Relaxed structures: Ca2SnGeF8

In Ca2SnGeF8, every Ca atom was replaced by Sr or Pb. Each began in the structure of Ca2SnGeF8, and the atoms and the lattice relaxed within its symmetry.

Pb2SnGeF8 (P4mm), unstable to distortion according to a learned potential, relaxed in rVV10:
{"group": "P4mm", "cell": {"a": 4.316, "c": 10.155}, "sites": [["F", "1a", 0, 0, 0.3212], ["F", "1b", 0.5, 0.5, 0.6741], ["F", "2c", 0, 0.5, 0.1771], ["F", "2c", 0, 0.5, 0.4967], ["F", "2c", 0, 0.5, 0.8176], ["Ge", "1a", 0, 0, 0.1345], ["Pb", "1a", 0, 0, 0.6315], ["Pb", "1b", 0.5, 0.5, 0.3688], ["Sn", "1b", 0.5, 0.5, 0.8871]]}

Pb2SnGeF8 (P4mm), held on the lattice of Ca2SnGeF8, relaxed in r2SCAN+rVV10:
{"group": "P4mm", "cell": {"a": 4.118, "c": 9.716}, "sites": [["F", "1a", 0, 0, 0.3114], ["F", "1b", 0.5, 0.5, 0.6815], ["F", "2c", 0, 0.5, 0.1708], ["F", "2c", 0, 0.5, 0.4963], ["F", "2c", 0, 0.5, 0.8252], ["Ge", "1a", 0, 0, 0.1201], ["Pb", "1a", 0, 0, 0.6386], ["Pb", "1b", 0.5, 0.5, 0.3619], ["Sn", "1b", 0.5, 0.5, 0.9021]]}

Pb2SnGeF8 (P4mm), held on the lattice of Ca2SnGeF8, relaxed in rVV10:
{"group": "P4mm", "cell": {"a": 4.227, "c": 9.697}, "sites": [["F", "1a", 0, 0, 0.3153], ["F", "1b", 0.5, 0.5, 0.6782], ["F", "2c", 0, 0.5, 0.1668], ["F", "2c", 0, 0.5, 0.4966], ["F", "2c", 0, 0.5, 0.8269], ["Ge", "1a", 0, 0, 0.1198], ["Pb", "1a", 0, 0, 0.6385], ["Pb", "1b", 0.5, 0.5, 0.3643], ["Sn", "1b", 0.5, 0.5, 0.9033]]}
